Computed properties of TaTiRuCu (P4mm)

This crystal was derived from ZrTiRuCu (P4mm; itself made from CuZr by substitution) by replacing Zr by Ta.

The geometry is from PBEsol (GPAW, 550 eV cutoff) under symmetry constraints. Single-point runs followed with r2SCAN (VASP). Values from the machine-learned potential PET-MAD-S 1.6 and PBE (Quantum ESPRESSO) follow a separate relaxation.

Computing times, on virtual CPUs of a shared server
Method | k-points | One run
PBEsol (GPAW) | 12×12×6 | 87 s on 2 CPUs
PBE (Quantum ESPRESSO) | 12×12×6 | not given
r2SCAN (VASP) | 12×12×6 | not given
PET-MAD-S 1.6 | n/a | under 1 s on 1 CPU
One run is the wall time to compute the 4-atom cell from scratch, at fixed geometry with those k-points, plus any analysis of its bands, orbitals and charges, which differs between methods.

The density of states is a broadened average over interpolated bands, and can be 20% or more from the value at the Fermi level itself. The Fermi velocity is from interpolated bands, which at times puts it 10 to 20% too low.

Property | Method and value
Formation energy (eV/atom) | PBEsol gives −0.245, PET-MAD-S 1.6 gives −0.258
Volume per atom (Å³) | PBEsol gives 14.56, PET-MAD-S 1.6 gives 14.83, PBE gives 15.02
Bulk modulus (GPa) | PET-MAD-S 1.6 gives 172
Density of states at E_F (states/eV per atom) | PBEsol gives 0.56, r2SCAN gives 0.50, PBE gives 0.59
Mean Fermi velocity (10⁵ m/s) | PBEsol gives 2.9, r2SCAN gives 2.9, PBE gives 2.8

It has no band gap in PBEsol.

At 0 K, PET-MAD-S 1.6 finds no imaginary vibration in a supercell of 16 atoms.

The crystal is tetragonal (P4mm). Its primitive cell in POSCAR format:
TaTiRuCu
1.0
3.0417 0 0
0 3.0417 0
0 0 6.2931
Ti Cu Ta Ru
1 1 1 1
Direct
0.5 0.5 0.253
0 0 0.482
0.5 0.5 0.751
0 0 0.0141